Relaxed structures: In8P5Sb3

In In8P5Sb3, every P atom was replaced by N or As. Each began in the structure of In8P5Sb3, and the atoms and the lattice relaxed within its symmetry.

In8As5Sb3 (Pm), held on the lattice of In8P5Sb3, relaxed in PBE (VASP):
{"group": "Pm", "cell": {"a": 8.813, "b": 4.387, "c": 12.419, "beta": 90.18}, "sites": [["As", "1a", 0.2546, 0, 0.6205], ["As", "1a", 0.7437, 0, 0.1299], ["As", "1b", 0.4981, 0.5, 0.8751], ["As", "1b", 0.5015, 0.5, 0.3748], ["As", "1b", 0.999, 0.5, 0.375], ["In", "1a", 0.0102, 0, 0.4954], ["In", "1a", 0.4922, 0, 0.4922], ["In", "1a", 0.5083, 0, 0.9954], ["In", "1a", 0.9882, 0, 0.0098], ["In", "1b", 0.2508, 0.5, 0.2614], ["In", "1b", 0.2607, 0.5, 0.7424], ["In", "1b", 0.7393, 0.5, 0.7538], ["In", "1b", 0.7482, 0.5, 0.2519], ["Sb", "1a", 0.2539, 0, 0.1278], ["Sb", "1a", 0.7488, 0, 0.6202], ["Sb", "1b", 0.0026, 0.5, 0.8745]]}
